Relaxed structures: LaYBi2

Biaxial strain was applied to LaYBi2 in the (10-10) plane. Positive strain is tensile. Indices refer to the conventional cell of the ordered crystal (R-3m). On the cubic axes of the simpler crystal in which Y and La aren't told apart, (10-10) is of the type {211}. The atoms and the rest of the lattice relaxed, so that the only stress is the imposed one.

LaYBi2 (R-3m), relaxed in HSE12:
{"group": "R-3m", "cell": {"a": 4.58, "c": 22.366}, "sites": [["Bi", "6c", 0, 0, 0.2457], ["La", "3a", 0, 0, 0], ["Y", "3b", 0, 0, 0.5]]}

LaYBi2 (R-3m), -1% biaxial strain in the (10-10) plane, relaxed in r2SCAN:
{"group": "C2/m", "cell": {"a": 8.027, "b": 4.549, "c": 7.86, "beta": 109.51}, "sites": [["Bi", "4i", 0.2456, 0, 0.7373], ["La", "2a", 0, 0, 0], ["Y", "2d", 0, 0.5, 0.5]]}

LaYBi2 (R-3m), -1% biaxial strain in the (10-10) plane, relaxed in PBEsol:
{"group": "C2/m", "cell": {"a": 7.926, "b": 4.486, "c": 7.731, "beta": 109.47}, "sites": [["Bi", "4i", 0.2457, 0, 0.7374], ["La", "2a", 0, 0, 0], ["Y", "2d", 0, 0.5, 0.5]]}

LaYBi2 (R-3m), -1% biaxial strain in the (10-10) plane, relaxed in r2SCAN+SOC:
{"group": "C2/m", "cell": {"a": 8.01, "b": 4.539, "c": 7.844, "beta": 109.5}, "sites": [["Bi", "4i", 0.2455, 0, 0.737], ["La", "2a", 0, 0, 0], ["Y", "2d", 0, 0.5, 0.5]]}

LaYBi2 (R-3m), -1% biaxial strain in the (10-10) plane, relaxed in HSE06:
{"group": "C2/m", "cell": {"a": 7.999, "b": 4.534, "c": 7.83, "beta": 109.52}, "sites": [["Bi", "4i", 0.2456, 0, 0.7372], ["La", "2a", 0, 0, 0], ["Y", "2d", 0, 0.5, 0.5]]}

LaYBi2 (R-3m), -0.5% biaxial strain in the (10-10) plane, relaxed in r2SCAN:
{"group": "C2/m", "cell": {"a": 7.994, "b": 4.572, "c": 7.9, "beta": 109.52}, "sites": [["Bi", "4i", 0.2457, 0, 0.7373], ["La", "2a", 0, 0, 0], ["Y", "2d", 0, 0.5, 0.5]]}

LaYBi2 (R-3m), -0.5% biaxial strain in the (10-10) plane, relaxed in PBEsol:
{"group": "C2/m", "cell": {"a": 7.888, "b": 4.509, "c": 7.772, "beta": 109.51}, "sites": [["Bi", "4i", 0.2457, 0, 0.7374], ["La", "2a", 0, 0, 0], ["Y", "2d", 0, 0.5, 0.5]]}

LaYBi2 (R-3m), -0.5% biaxial strain in the (10-10) plane, relaxed in r2SCAN+SOC:
{"group": "C2/m", "cell": {"a": 7.976, "b": 4.562, "c": 7.884, "beta": 109.51}, "sites": [["Bi", "4i", 0.2456, 0, 0.737], ["La", "2a", 0, 0, 0], ["Y", "2d", 0, 0.5, 0.5]]}

LaYBi2 (R-3m), -0.5% biaxial strain in the (10-10) plane, relaxed in HSE06:
{"group": "C2/m", "cell": {"a": 7.966, "b": 4.557, "c": 7.87, "beta": 109.53}, "sites": [["Bi", "4i", 0.2457, 0, 0.7372], ["La", "2a", 0, 0, 0], ["Y", "2d", 0, 0.5, 0.5]]}

LaYBi2 (R-3m), +0.5% biaxial strain in the (10-10) plane, relaxed in r2SCAN:
{"group": "C2/m", "cell": {"a": 7.928, "b": 4.618, "c": 7.98, "beta": 109.52}, "sites": [["Bi", "4i", 0.2459, 0, 0.7374], ["La", "2a", 0, 0, 0], ["Y", "2d", 0, 0.5, 0.5]]}

LaYBi2 (R-3m), +0.5% biaxial strain in the (10-10) plane, relaxed in PBEsol:
{"group": "C2/m", "cell": {"a": 7.81, "b": 4.554, "c": 7.855, "beta": 109.61}, "sites": [["Bi", "4i", 0.2459, 0, 0.7374], ["La", "2a", 0, 0, 0], ["Y", "2d", 0, 0.5, 0.5]]}

LaYBi2 (R-3m), +0.5% biaxial strain in the (10-10) plane, relaxed in r2SCAN+SOC:
{"group": "C2/m", "cell": {"a": 7.909, "b": 4.608, "c": 7.964, "beta": 109.52}, "sites": [["Bi", "4i", 0.2458, 0, 0.737], ["La", "2a", 0, 0, 0], ["Y", "2d", 0, 0.5, 0.5]]}

LaYBi2 (R-3m), +0.5% biaxial strain in the (10-10) plane, relaxed in HSE06:
{"group": "C2/m", "cell": {"a": 7.901, "b": 4.603, "c": 7.949, "beta": 109.53}, "sites": [["Bi", "4i", 0.2458, 0, 0.7372], ["La", "2a", 0, 0, 0], ["Y", "2d", 0, 0.5, 0.5]]}

LaYBi2 (R-3m), +1% biaxial strain in the (10-10) plane, relaxed in r2SCAN:
{"group": "C2/m", "cell": {"a": 7.895, "b": 4.641, "c": 8.019, "beta": 109.52}, "sites": [["Bi", "4i", 0.246, 0, 0.7374], ["La", "2a", 0, 0, 0], ["Y", "2d", 0, 0.5, 0.5]]}

LaYBi2 (R-3m), +1% biaxial strain in the (10-10) plane, relaxed in PBEsol:
{"group": "C2/m", "cell": {"a": 7.772, "b": 4.577, "c": 7.897, "beta": 109.67}, "sites": [["Bi", "4i", 0.2459, 0, 0.7375], ["La", "2a", 0, 0, 0], ["Y", "2d", 0, 0.5, 0.5]]}

LaYBi2 (R-3m), +1% biaxial strain in the (10-10) plane, relaxed in r2SCAN+SOC:
{"group": "C2/m", "cell": {"a": 7.876, "b": 4.631, "c": 8.004, "beta": 109.53}, "sites": [["Bi", "4i", 0.2458, 0, 0.737], ["La", "2a", 0, 0, 0], ["Y", "2d", 0, 0.5, 0.5]]}

LaYBi2 (R-3m), +1% biaxial strain in the (10-10) plane, relaxed in HSE06:
{"group": "C2/m", "cell": {"a": 7.869, "b": 4.626, "c": 7.989, "beta": 109.53}, "sites": [["Bi", "4i", 0.2459, 0, 0.7373], ["La", "2a", 0, 0, 0], ["Y", "2d", 0, 0.5, 0.5]]}

LaYBi2 (R-3m), +1% biaxial strain in the (10-10) plane, relaxed in HSE12:
{"group": "C2/m", "cell": {"a": 7.87, "b": 4.625, "c": 7.991, "beta": 109.51}, "sites": [["Bi", "4i", 0.2459, 0, 0.7372], ["La", "2a", 0, 0, 0], ["Y", "2d", 0, 0.5, 0.5]]}

LaYBi2 (R-3m), +1% biaxial strain in the (10-10) plane, other dimensions held, relaxed in r2SCAN:
{"group": "C2/m", "cell": {"a": 7.959, "b": 4.641, "c": 8.01, "beta": 109.34}, "sites": [["Bi", "4i", 0.2459, 0, 0.7374], ["La", "2a", 0, 0, 0], ["Y", "2d", 0, 0.5, 0.5]]}

LaYBi2 (R-3m), +1% biaxial strain in the (10-10) plane, other dimensions held, relaxed in PBEsol:
{"group": "C2/m", "cell": {"a": 7.849, "b": 4.577, "c": 7.883, "beta": 109.38}, "sites": [["Bi", "4i", 0.2459, 0, 0.7375], ["La", "2a", 0, 0, 0], ["Y", "2d", 0, 0.5, 0.5]]}

LaYBi2 (R-3m), +1% biaxial strain in the (10-10) plane, other dimensions held, relaxed in r2SCAN+SOC:
{"group": "C2/m", "cell": {"a": 7.942, "b": 4.631, "c": 7.995, "beta": 109.34}, "sites": [["Bi", "4i", 0.2458, 0, 0.7371], ["La", "2a", 0, 0, 0], ["Y", "2d", 0, 0.5, 0.5]]}

LaYBi2 (R-3m), +1% biaxial strain in the (10-10) plane, other dimensions held, relaxed in HSE06:
{"group": "C2/m", "cell": {"a": 7.933, "b": 4.626, "c": 7.98, "beta": 109.35}, "sites": [["Bi", "4i", 0.2459, 0, 0.7373], ["La", "2a", 0, 0, 0], ["Y", "2d", 0, 0.5, 0.5]]}
